Relaxed structures: Ta2V3Mo

One point defect at a time was put into Ta2V3Mo: Mo-on-V antisite; Ta-on-V antisite; N interstitial. The perfect cell has 24 atoms. Its lattice was held, and the atoms relaxed.

Ta2V3Mo (R-3m), relaxed in r2SCAN+D3(BJ):
{"group": "R-3m", "cell": {"a": 5.071, "c": 12.274}, "sites": [["Mo", "3a", 0, 0, 0], ["Ta", "6c", 0, 0, 0.3755], ["V", "9d", 0, 0.5, 0.5]]}

A neutral Mo-on-V antisite in Ta2V3Mo (R-3m), 24-atom cell, relaxed in r2SCAN:
{"group": "C2/m", "cell": {"a": 10.11, "b": 10.196, "c": 7.179, "beta": 90.68}, "sites": [["Mo", "2a", 0, 0, 0], ["Mo", "4h", 0, 0.2499, 0.5], ["Mo", "4i", 0.2473, 0.5, 0.9997], ["Ta", "4i", 0.1253, 0.5, 0.3757], ["Ta", "4i", 0.1265, 0, 0.3775], ["Ta", "8j", 0.125, 0.2513, 0.1254], ["V", "2b", 0, 0.5, 0], ["V", "4f", 0.25, 0.25, 0.5], ["V", "8j", 0.1248, 0.3748, 0.7497], ["V", "8j", 0.1258, 0.1259, 0.7486]]}

A neutral Mo-on-V antisite in Ta2V3Mo (R-3m), 24-atom cell, relaxed in PBEsol:
{"group": "C2/m", "cell": {"a": 10.062, "b": 10.112, "c": 7.132, "beta": 90.4}, "sites": [["Mo", "2a", 0, 0, 0], ["Mo", "4h", 0, 0.25, 0.5], ["Mo", "4i", 0.2471, 0.5, 0], ["Ta", "4i", 0.1253, 0.5, 0.3757], ["Ta", "4i", 0.1264, 0, 0.3773], ["Ta", "8j", 0.125, 0.2511, 0.1255], ["V", "2b", 0, 0.5, 0], ["V", "4f", 0.25, 0.25, 0.5], ["V", "8j", 0.1248, 0.3749, 0.7495], ["V", "8j", 0.126, 0.1259, 0.7484]]}

A neutral Mo-on-V antisite in Ta2V3Mo (R-3m), 24-atom cell, relaxed in r2SCAN+D3(BJ):
{"group": "C2/m", "cell": {"a": 10.062, "b": 10.143, "c": 7.144, "beta": 90.65}, "sites": [["Mo", "2a", 0, 0, 0], ["Mo", "4h", 0, 0.2499, 0.5], ["Mo", "4i", 0.2472, 0.5, 0.9998], ["Ta", "4i", 0.1253, 0.5, 0.3757], ["Ta", "4i", 0.1265, 0, 0.3775], ["Ta", "8j", 0.125, 0.2512, 0.1254], ["V", "2b", 0, 0.5, 0], ["V", "4f", 0.25, 0.25, 0.5], ["V", "8j", 0.1248, 0.3748, 0.7496], ["V", "8j", 0.1258, 0.1259, 0.7485]]}

A neutral Ta-on-V antisite in Ta2V3Mo (R-3m), 24-atom cell, relaxed in r2SCAN:
{"group": "C2/m", "cell": {"a": 10.11, "b": 10.196, "c": 7.179, "beta": 90.68}, "sites": [["Mo", "4h", 0, 0.2504, 0.5], ["Mo", "4i", 0.2448, 0.5, 0.0006], ["Ta", "2a", 0, 0, 0], ["Ta", "4i", 0.1247, 0.5, 0.3765], ["Ta", "4i", 0.1268, 0, 0.3775], ["Ta", "8j", 0.1251, 0.251, 0.1255], ["V", "2b", 0, 0.5, 0], ["V", "4f", 0.25, 0.25, 0.5], ["V", "8j", 0.1244, 0.3751, 0.7488], ["V", "8j", 0.1281, 0.1266, 0.7453]]}

A neutral Ta-on-V antisite in Ta2V3Mo (R-3m), 24-atom cell, relaxed in PBEsol:
{"group": "C2/m", "cell": {"a": 10.062, "b": 10.112, "c": 7.132, "beta": 90.4}, "sites": [["Mo", "4h", 0, 0.2503, 0.5], ["Mo", "4i", 0.2447, 0.5, 0.0006], ["Ta", "2a", 0, 0, 0], ["Ta", "4i", 0.1247, 0.5, 0.3765], ["Ta", "4i", 0.1268, 0, 0.3775], ["Ta", "8j", 0.1251, 0.2511, 0.1255], ["V", "2b", 0, 0.5, 0], ["V", "4f", 0.25, 0.25, 0.5], ["V", "8j", 0.1244, 0.3751, 0.7488], ["V", "8j", 0.1283, 0.1267, 0.7452]]}

A neutral Ta-on-V antisite in Ta2V3Mo (R-3m), 24-atom cell, relaxed in r2SCAN+D3(BJ):
{"group": "C2/m", "cell": {"a": 10.062, "b": 10.143, "c": 7.144, "beta": 90.65}, "sites": [["Mo", "4h", 0, 0.2504, 0.5], ["Mo", "4i", 0.2448, 0.5, 0.0005], ["Ta", "2a", 0, 0, 0], ["Ta", "4i", 0.1247, 0.5, 0.3765], ["Ta", "4i", 0.1268, 0, 0.3775], ["Ta", "8j", 0.1251, 0.251, 0.1255], ["V", "2b", 0, 0.5, 0], ["V", "4f", 0.25, 0.25, 0.5], ["V", "8j", 0.1244, 0.3751, 0.7488], ["V", "8j", 0.1282, 0.1266, 0.7453]]}

A neutral N interstitial in Ta2V3Mo (R-3m), 24-atom cell, relaxed in r2SCAN:
25
Lattice="5.0978 2.9432 -4.11 0 5.8864 4.11 5.0978 -2.9432 4.11" pbc="T T T"
Mo 5.059 2.945 -4.055
V 5.039 1.44 -1.995
V 3.788 3.641 -2.009
V 6.31 3.665 -2.029
Ta 7.609 1.441 -0.515
Ta 2.493 1.499 -0.48
Ta 5.063 5.881 -0.439
Mo 7.577 4.433 -0.01
Mo 5.033 0.009 0.061
Ta 5.045 2.933 0.575
V 7.954 2.921 1.886
V 5.04 -1.442 2.112
V 3.732 0.72 2.103
V 6.343 0.801 2.096
V 2.465 2.958 2.096
V 6.316 5.034 2.136
V 3.729 5.171 2.101
V 8.853 5.171 2.151
N 6.264 2.888 2.47
Ta 4.844 2.971 3.784
Mo 7.611 1.511 4.155
Ta 5.117 0.015 4.621
Ta 2.444 4.43 4.706
Ta 7.617 4.427 4.72
V 6.297 2.229 6.228

A neutral N interstitial in Ta2V3Mo (R-3m), 24-atom cell, relaxed in PBEsol:
25
Lattice="5.0559 2.919 -4.0974 0 5.8381 4.0974 5.0559 -2.919 4.0974" pbc="T T T"
Mo 5.017 2.92 -4.042
V 4.998 1.426 -1.989
V 3.756 3.61 -2.001
V 6.259 3.637 -2.022
Ta 7.546 1.429 -0.511
Ta 2.472 1.485 -0.476
Ta 5.026 5.833 -0.432
Mo 7.518 4.397 -0.008
Mo 4.992 0.006 0.061
Ta 5 2.906 0.563
V 7.9 2.896 1.889
V 4.997 -1.425 2.112
V 3.703 0.713 2.095
V 6.291 0.804 2.087
V 2.445 2.933 2.09
V 6.263 4.983 2.132
V 3.698 5.128 2.098
V 8.777 5.128 2.147
N 6.189 2.868 2.421
Ta 4.812 2.949 3.784
Mo 7.551 1.499 4.146
Ta 5.077 0.017 4.604
Ta 2.424 4.393 4.694
Ta 7.553 4.391 4.709
V 6.246 2.212 6.206

A neutral N interstitial in Ta2V3Mo (R-3m), 24-atom cell, relaxed in r2SCAN+D3(BJ):
25
Lattice="5.0713 2.9279 -4.0914 0 5.8558 4.0914 5.0713 -2.9279 4.0914" pbc="T T T"
Mo 5.031 2.93 -4.036
V 5.011 1.433 -1.986
V 3.768 3.62 -1.999
V 6.275 3.646 -2.021
Ta 7.567 1.432 -0.513
Ta 2.48 1.491 -0.479
Ta 5.037 5.851 -0.438
Mo 7.533 4.409 -0.009
Mo 5.005 0.011 0.06
Ta 5.019 2.918 0.575
V 7.923 2.904 1.872
V 5.011 -1.434 2.102
V 3.713 0.718 2.095
V 6.31 0.796 2.083
V 2.452 2.942 2.086
V 6.284 5.007 2.126
V 3.709 5.144 2.093
V 8.806 5.145 2.141
N 6.247 2.878 2.479
Ta 4.813 2.955 3.769
Mo 7.57 1.506 4.132
Ta 5.095 0.016 4.597
Ta 2.429 4.408 4.685
Ta 7.571 4.399 4.69
V 6.263 2.215 6.2
